InBiTe2 (C2/c)

This crystal was derived from InBiS2 (C2/c) by replacing S by Te.

We optimised the atoms and lattice with plane-wave r2SCAN in VASP, keeping the symmetry. We then ran the hybrid HSE06 (VASP) on the result. For comparison we relaxed it with PBEsol (VASP) and the machine-learned potential MACE-MPA-0.

Computing times, on virtual CPUs of a shared Intel Xeon server
Method | k-points | One run
r2SCAN (VASP) | 10×6×10 | not given
r2SCAN (GPAW) | 10×6×10 | 20 min on 8 CPUs
PBEsol (VASP) | 10×6×10 | not given
mBEEF (VASP) | 10×6×10 | not given
HSE06 (VASP) | 8×6×8 | not given
MACE-MPA-0 | n/a | under 1 s on 1 CPU
One run is the wall time to compute the 8-atom cell from scratch, at fixed geometry with those k-points, plus any analysis of its bands, orbitals and charges, which differs between methods. HSE06 (VASP) takes its exact exchange from every second k-point along each axis.

A machine-learned potential finds that this structure, once disturbed, distorts and gains at least 135 meV per atom. HSE06 tends to make a metal's bands too wide and its moments too large, so a GGA is often nearer to measurement. The density of states is a broadened average over interpolated bands, and can be 20% or more from the value at the Fermi level itself.

The crystal is monoclinic (C2/c). Its primitive cell in POSCAR format:
InBiTe2
1.0
0 4.1254 0
-1.8681 0 7.0439
9.5479 -2.0627 0.1087
Te In Bi
4 2 2
Direct
0.3919 0.108 0.3152
0.6081 0.892 0.6848
0.0768 0.392 0.6848
0.9232 0.608 0.3152
0.5 0.5 0.5
0 0 0.5
0 0.5 0
0 0 0

At 0 K, MACE-MPA-0 finds it unstable, with imaginary vibration at the zone centre (down to 70i cm⁻¹).

Method | Formation energy (eV/atom) | Volume per atom (Å³) | Density of states at E_F (states/eV per atom)
r2SCAN | −0.126 | 34.79 | 0.35
HSE06 | n/a | n/a | 0.25
PBEsol | −0.034 | 33.23 | 0.42
MACE-MPA-0 | −0.085 | 35.18 | n/a

It has no band gap in r2SCAN, and the states at the Fermi level are mainly Te p and Bi p. It has none in HSE06 either.